Relaxed structures: SnGe3Te4

Biaxial strain was applied to SnGe3Te4 in the (001) plane. Positive strain is tensile. Indices refer to the conventional cell of the ordered crystal (Cm). On the cubic axes of the simpler crystal in which Ge and Sn aren't told apart, (001) is of the type {111}. The atoms and the rest of the lattice relaxed, so that the only stress is the imposed one.

SnGe3Te4 (Cm), relaxed in r2SCAN (VASP):
{"group": "Cm", "cell": {"a": 7.828, "b": 4.258, "c": 14.381, "beta": 102.65}, "sites": [["Ge", "2a", 0.0152, 0.5, 0.4987], ["Ge", "2a", 0.2586, 0, 0.7407], ["Ge", "2a", 0.2648, 0.5, 0.2569], ["Sn", "2a", 0.4952, 0.5, 0.9989], ["Te", "2a", 0.0857, 0.5, 0.8703], ["Te", "2a", 0.0927, 0, 0.3849], ["Te", "2a", 0.3401, 0.5, 0.6278], ["Te", "2a", 0.3427, 0, 0.1428]]}

SnGe3Te4 (Cm), relaxed in AM05 (VASP):
{"group": "Cm", "cell": {"a": 7.492, "b": 4.234, "c": 14.181, "beta": 100.96}, "sites": [["Ge", "2a", 0.2447, 0, 0.7415], ["Ge", "2a", 0.2511, 0.5, 0.2588], ["Ge", "2a", 0.4945, 0, 0.5001], ["Sn", "2a", 0.0069, 0, 0.0002], ["Te", "2a", 0.1482, 0.5, 0.8567], ["Te", "2a", 0.1528, 0, 0.3735], ["Te", "2a", 0.4003, 0.5, 0.6156], ["Te", "2a", 0.4065, 0, 0.1327]]}

SnGe3Te4 (Cm), -0.5% biaxial strain in the (001) plane, relaxed in r2SCAN (VASP):
{"group": "Cm", "cell": {"a": 7.797, "b": 4.237, "c": 14.435, "beta": 102.69}, "sites": [["Ge", "2a", 0.0144, 0.5, 0.4982], ["Ge", "2a", 0.2575, 0, 0.7402], ["Ge", "2a", 0.2639, 0.5, 0.2565], ["Sn", "2a", 0.4947, 0.5, 0.9984], ["Te", "2a", 0.0863, 0.5, 0.8706], ["Te", "2a", 0.0935, 0, 0.3854], ["Te", "2a", 0.3408, 0.5, 0.6283], ["Te", "2a", 0.3438, 0, 0.1434]]}

SnGe3Te4 (Cm), -0.5% biaxial strain in the (001) plane, relaxed in PBEsol (GPAW):
{"group": "Cm", "cell": {"a": 7.405, "b": 4.199, "c": 14.187, "beta": 100.76}, "sites": [["Ge", "2a", 0.2471, 0, 0.7414], ["Ge", "2a", 0.2537, 0.5, 0.2591], ["Ge", "2a", 0.4974, 0, 0.5002], ["Sn", "2a", 0.0075, 0, 0.0004], ["Te", "2a", 0.1457, 0.5, 0.856], ["Te", "2a", 0.151, 0, 0.3735], ["Te", "2a", 0.3981, 0.5, 0.6152], ["Te", "2a", 0.4046, 0, 0.1331]]}

SnGe3Te4 (Cm), -1% biaxial strain in the (001) plane, relaxed in r2SCAN (VASP):
{"group": "Cm", "cell": {"a": 7.758, "b": 4.216, "c": 14.491, "beta": 102.64}, "sites": [["Ge", "2a", 0.0137, 0.5, 0.4982], ["Ge", "2a", 0.2566, 0, 0.74], ["Ge", "2a", 0.2632, 0.5, 0.2565], ["Sn", "2a", 0.4944, 0.5, 0.9983], ["Te", "2a", 0.0868, 0.5, 0.8705], ["Te", "2a", 0.0943, 0, 0.3855], ["Te", "2a", 0.3415, 0.5, 0.6283], ["Te", "2a", 0.3446, 0, 0.1436]]}

SnGe3Te4 (Cm), -1% biaxial strain in the (001) plane, relaxed in PBEsol (GPAW) (doubtful: this method may have relaxed the cell to another structure than the given one):
{"group": "Cm", "cell": {"a": 7.368, "b": 4.178, "c": 14.31, "beta": 100.82}, "sites": [["Ge", "2a", 0.0025, 0.5, 0.5027], ["Ge", "2a", 0.2515, 0, 0.7438], ["Ge", "2a", 0.2587, 0.5, 0.2617], ["Sn", "2a", 0.0105, 0, 0.0031], ["Te", "2a", 0.1403, 0.5, 0.8532], ["Te", "2a", 0.1472, 0, 0.3711], ["Te", "2a", 0.3934, 0.5, 0.6126], ["Te", "2a", 0.401, 0, 0.1309]]}

SnGe3Te4 (Cm), -1.5% biaxial strain in the (001) plane, relaxed in r2SCAN (VASP):
{"group": "Cm", "cell": {"a": 7.719, "b": 4.194, "c": 14.594, "beta": 102.74}, "sites": [["Ge", "2a", 0.2383, 0, 0.7444], ["Ge", "2a", 0.2451, 0.5, 0.2611], ["Ge", "2a", 0.4877, 0, 0.5028], ["Sn", "2a", 0.0065, 0, 0.0026], ["Te", "2a", 0.1535, 0.5, 0.8551], ["Te", "2a", 0.1573, 0, 0.3708], ["Te", "2a", 0.4042, 0.5, 0.6135], ["Te", "2a", 0.4123, 0, 0.1286]]}

SnGe3Te4 (Cm), -1.5% biaxial strain in the (001) plane, relaxed in AM05 (VASP) (doubtful: this method may have relaxed the cell to another structure than the given one):
{"group": "Cm", "cell": {"a": 7.383, "b": 4.17, "c": 14.522, "beta": 100.46}, "sites": [["Ge", "2a", 0.2328, 0, 0.7356], ["Ge", "2a", 0.2397, 0.5, 0.2535], ["Ge", "2a", 0.4874, 0, 0.4947], ["Sn", "2a", 0.4842, 0.5, 0.9939], ["Te", "2a", 0.1074, 0.5, 0.8715], ["Te", "2a", 0.1148, 0, 0.3905], ["Te", "2a", 0.3609, 0.5, 0.6316], ["Te", "2a", 0.3678, 0, 0.1497]]}

SnGe3Te4 (Cm), -1.5% biaxial strain in the (001) plane, other dimensions held, relaxed in r2SCAN (VASP):
{"group": "Cm", "cell": {"a": 7.719, "b": 4.194, "c": 14.369, "beta": 102.55}, "sites": [["Ge", "2a", 0.238, 0, 0.7431], ["Ge", "2a", 0.2443, 0.5, 0.2596], ["Ge", "2a", 0.4873, 0, 0.5014], ["Sn", "2a", 0.006, 0, 0.0013], ["Te", "2a", 0.1545, 0.5, 0.8566], ["Te", "2a", 0.1577, 0, 0.3721], ["Te", "2a", 0.4051, 0.5, 0.6148], ["Te", "2a", 0.412, 0, 0.13]]}

SnGe3Te4 (Cm), -1.5% biaxial strain in the (001) plane, other dimensions held, relaxed in PBEsol (GPAW):
{"group": "Cm", "cell": {"a": 7.331, "b": 4.157, "c": 14.118, "beta": 100.63}, "sites": [["Ge", "2a", 0, 0.5, 0.5001], ["Ge", "2a", 0.2441, 0, 0.741], ["Ge", "2a", 0.2507, 0.5, 0.2591], ["Sn", "2a", 0.4916, 0.5, 0.9999], ["Te", "2a", 0.0974, 0.5, 0.8662], ["Te", "2a", 0.1038, 0, 0.3846], ["Te", "2a", 0.351, 0.5, 0.626], ["Te", "2a", 0.3565, 0, 0.144]]}
